Relaxed structures: InAl3P4

In InAl3P4, every P atom was replaced by As or Sb. Each began in the structure of InAl3P4, and the atoms and the lattice relaxed within its symmetry.

InAl3P4 (I-42m), relaxed in mBEEF (VASP):
{"group": "I-42m", "cell": {"a": 5.57, "c": 11.116}, "sites": [["Al", "2a", 0, 0, 0], ["Al", "4d", 0, 0.5, 0.25], ["In", "2b", 0, 0, 0.5], ["P", "8i", 0.2363, 0.2363, 0.8693]]}

InAl3As4 (I-42m), relaxed in mBEEF (VASP):
{"group": "I-42m", "cell": {"a": 5.778, "c": 11.541}, "sites": [["Al", "2a", 0, 0, 0], ["Al", "4d", 0, 0.5, 0.25], ["As", "8i", 0.2368, 0.2368, 0.8696], ["In", "2b", 0, 0, 0.5]]}

InAl3Sb4 (I-42m), relaxed in mBEEF (VASP):
{"group": "I-42m", "cell": {"a": 6.259, "c": 12.516}, "sites": [["Al", "2a", 0, 0, 0], ["Al", "4d", 0, 0.5, 0.25], ["In", "2b", 0, 0, 0.5], ["Sb", "8i", 0.2399, 0.2399, 0.871]]}

InAl3As4 (I-42m), held on the lattice of InAl3P4, relaxed in mBEEF (VASP):
{"group": "I-42m", "cell": {"a": 5.57, "c": 11.116}, "sites": [["Al", "2a", 0, 0, 0], ["Al", "4d", 0, 0.5, 0.25], ["As", "8i", 0.2363, 0.2363, 0.8693], ["In", "2b", 0, 0, 0.5]]}
